Relaxed structures: MgSiP2

In MgSiP2, a fraction x of the Si atoms was replaced by Sn. Every composition used one cell of 8 atoms with 2 of these sites, and the atoms and the lattice relaxed.

Mg2SnSiP4 (I-4), relaxed in LDA (Quantum ESPRESSO):
{"group": "I-4", "cell": {"a": 5.745, "c": 10.752}, "sites": [["Mg", "2a", 0, 0, 0], ["Mg", "2c", 0, 0.5, 0.25], ["P", "8g", 0.2286, 0.7711, 0.6159], ["Si", "2b", 0, 0, 0.5], ["Sn", "2d", 0, 0.5, 0.75]]}
